Crystal record: Gd2CuS4 (I4/mmm)

This crystal was derived from La2CuS4 (I4/mmm; itself made from La2NiO4 by substitution) by replacing La by Gd.

VASP relaxed the cell in PBEsol, with PBE PAW potentials (S, Cu, Gd), a 500 eV cutoff, Gaussian smearing of 0.1 eV. A copy was also relaxed with the machine-learned potential SevenNet-0.

Computing times, on virtual CPUs of a shared server
Method | k-points | One run
PBEsol (VASP) | 8×8×8 | 7.3 min on 12 CPUs
SevenNet-0 | n/a | under 1 s on 1 CPU
One run is the wall time to compute the 7-atom cell from scratch, at fixed geometry with those k-points, plus any analysis of its bands, orbitals and charges, which differs between methods.

A machine-learned potential finds that this structure, once disturbed, distorts and gains at least 103 meV per atom. The density of states is a broadened average over interpolated bands, and can be 20% or more from the value at the Fermi level itself. The formation energy's elemental references include the S8 molecule. PBEsol: Without U the 4f levels lie too near the Fermi level. The spins were started parallel, and another order may lie lower.

{"space_group": "I4/mmm (No. 139)", "abc_angstrom": [4.334, 4.334, 14.654], "angles": [90, 90, 90], "sites": [["S", "4e", 0, 0, 0.1825], ["S", "4c", 0, 0.5, 0], ["Cu", "2a", 0, 0, 0], ["Gd", "4e", 0, 0, 0.3657]]}

Property | Method and value
Formation energy (eV/atom) | PBEsol gives −1.421, SevenNet-0 gives −1.364
Spin moment per atom (μB) | PBEsol gives 1.99
Volume per atom (Å³) | PBEsol gives 19.66, SevenNet-0 gives 20.68
Density of states at E_F (states/eV per atom) | PBEsol gives 0.19

It has no band gap in PBEsol, and the states at the Fermi level are mainly S p and Cu d.

At 0 K, SevenNet-0 finds it unstable against strain.